KBiSn2O6 (Amm2)

KBiSn2O6 was derived from KLaHf2O6 (Amm2; itself made from BaTiO3 by substitution) by replacing La by Bi, then replacing Hf by Sn.

Method
PBEsol: plane-wave DFT (VASP), gave the structure
HSE06@PBE: hybrid DFT (GPAW), at the PBEsol geometry
SevenNet-l3i5: machine-learned potential, relaxed for itself

Computing times, on virtual CPUs of a shared server
Method | k-points | One run
PBEsol (VASP) | 4×7×7 | not given
r2SCAN (VASP) | 4×7×7 | not given
HSE06@PBE (GPAW) | 2×4×4 | 6.1 min on 4 CPUs
SevenNet-l3i5 | n/a | under 1 s on 1 CPU
One run is the wall time to compute the 10-atom cell from scratch, at fixed geometry with those k-points, plus any analysis of its bands, orbitals and charges, which differs between methods.

A machine-learned potential finds that this structure, once disturbed, distorts and gains at least 14 meV per atom. Spin-orbit coupling is left out of the properties listed below, though the crystal holds Bi.

Structure
The crystal is orthorhombic (Amm2). Its primitive cell in POSCAR format:
KBiSn2O6
1.0
8.1597 0 0
0 2.8696 2.9224
0 -2.8696 2.9224
O K Bi Sn
6 1 1 2
Direct
0.2778 0.9931 0.4613
0.2778 0.4613 0.9931
0 0.5027 0.5027
0.7222 0.9931 0.4613
0.7222 0.4613 0.9931
0.5 0.4608 0.4608
0 0.0038 0.0038
0.5 0.0819 0.0819
0.2452 0.501 0.501
0.7548 0.501 0.501

Stability
At 0 K, SevenNet-l3i5 finds it unstable, with imaginary vibration in a supercell of 40 atoms (down to 116i cm⁻¹).

Properties
Property | Method and value
Band gap (eV) | PBEsol gives 1.26, HSE06@PBE gives 3.03
Formation energy (eV/atom) | PBEsol gives −1.627, SevenNet-l3i5 gives −1.510
Volume per atom (Å³) | PBEsol gives 13.69, SevenNet-l3i5 gives 14.14
Bulk modulus (GPa) | SevenNet-l3i5 gives 114
Harmonic-mean electron mass (m_e) | PBEsol gives 0.319

In PBEsol the gap is indirect; the valence edge is mainly O p; the conduction edge is mainly Sn s.